Relaxed structures: Pt5SSe8Te

One point defect at a time was put into Pt5SSe8Te: Pt vacancy (site 2 of 5); Pt vacancy (site 5 of 5). The perfect cell has 45 atoms. Its lattice was held, and the atoms relaxed.

A neutral Pt vacancy (site 2 of 5) in Pt5SSe8Te (P3m1), 45-atom cell, relaxed in r2SCAN+D3(BJ) (VASP):
{"group": "P31m", "cell": {"a": 6.486, "c": 26.007}, "sites": [["Pt", "1a", 0, 0, 0.1862], ["Pt", "1a", 0, 0, 0.4188], ["Pt", "1a", 0, 0, 0.6093], ["Pt", "1a", 0, 0, 0.9851], ["Pt", "2b", "1/3", "2/3", 0.1862], ["Pt", "2b", "1/3", "2/3", 0.4188], ["Pt", "2b", "1/3", "2/3", 0.6103], ["Pt", "2b", "1/3", "2/3", 0.7967], ["Pt", "2b", "1/3", "2/3", 0.9847], ["S", "3c", 0, 0.6662, 0.5664], ["Se", "3c", 0, 0.3334, 0.0342], ["Se", "3c", 0, 0.3334, 0.4685], ["Se", "3c", 0, 0.3355, 0.6596], ["Se", "3c", 0, 0.3444, 0.8469], ["Se", "3c", 0, 0.655, 0.7463], ["Se", "3c", 0, 0.6641, 0.9345], ["Se", "3c", 0, 0.6664, 0.1347], ["Se", "3c", 0, 0.6668, 0.3689], ["Te", "3c", 0, 0.3331, 0.2433]]}

A neutral Pt vacancy (site 2 of 5) in Pt5SSe8Te (P3m1), 45-atom cell, relaxed in rev-vdW-DF2 (Quantum ESPRESSO):
{"group": "P31m", "cell": {"a": 6.575, "c": 24.832}, "sites": [["Pt", "1a", 0, 0, 0.1921], ["Pt", "1a", 0, 0, 0.4129], ["Pt", "1a", 0, 0, 0.6029], ["Pt", "1a", 0, 0, 0.9909], ["Pt", "2b", "1/3", "2/3", 0.1922], ["Pt", "2b", "1/3", "2/3", 0.4129], ["Pt", "2b", "1/3", "2/3", 0.6038], ["Pt", "2b", "1/3", "2/3", 0.7964], ["Pt", "2b", "1/3", "2/3", 0.9906], ["S", "3c", 0, 0.6663, 0.5584], ["Se", "3c", 0, 0.3333, 0.042], ["Se", "3c", 0, 0.3336, 0.465], ["Se", "3c", 0, 0.3361, 0.6555], ["Se", "3c", 0, 0.3439, 0.8487], ["Se", "3c", 0, 0.6557, 0.744], ["Se", "3c", 0, 0.6636, 0.938], ["Se", "3c", 0, 0.6662, 0.1387], ["Se", "3c", 0, 0.6669, 0.3615], ["Te", "3c", 0, 0.3331, 0.2525]]}

A neutral Pt vacancy (site 5 of 5) in Pt5SSe8Te (P3m1), 45-atom cell, relaxed in rev-vdW-DF2 (Quantum ESPRESSO):
{"group": "P31m", "cell": {"a": 6.575, "c": 24.832}, "sites": [["Pt", "1a", 0, 0, 0.4061], ["Pt", "1a", 0, 0, 0.5972], ["Pt", "1a", 0, 0, 0.7988], ["Pt", "1a", 0, 0, 0.9991], ["Pt", "2b", "1/3", "2/3", 0.1946], ["Pt", "2b", "1/3", "2/3", 0.4063], ["Pt", "2b", "1/3", "2/3", 0.5971], ["Pt", "2b", "1/3", "2/3", 0.7988], ["Pt", "2b", "1/3", "2/3", 0.9995], ["S", "3c", 0, 0.6664, 0.5509], ["Se", "3c", 0, 0.3321, 0.4577], ["Se", "3c", 0, 0.3332, 0.6479], ["Se", "3c", 0, 0.3335, 0.8507], ["Se", "3c", 0, 0.3351, 0.052], ["Se", "3c", 0, 0.6525, 0.1413], ["Se", "3c", 0, 0.6629, 0.3538], ["Se", "3c", 0, 0.6666, 0.9482], ["Se", "3c", 0, 0.6669, 0.7472], ["Te", "3c", 0, 0.3174, 0.2539]]}
